Relaxed structures: TiWMoC2

In TiWMoC2, every Ti atom was replaced by Cr, Zr or Hf. Each began in the structure of TiWMoC2, and the atoms and the lattice relaxed within its symmetry.

CrWMoC2 (R3m), held on the lattice of TiWMoC2, spin-polarized, relaxed in PBE (VASP):
{"group": "R3m", "cell": {"a": 3.027, "c": 22.212}, "sites": [["C", "3a", 0, 0, 0.393], ["C", "3a", 0, 0, 0.6012], ["Cr", "3a", 0, 0, 0.227], ["Mo", "3a", 0, 0, 0.996], ["W", "3a", 0, 0, 0.7828]]}
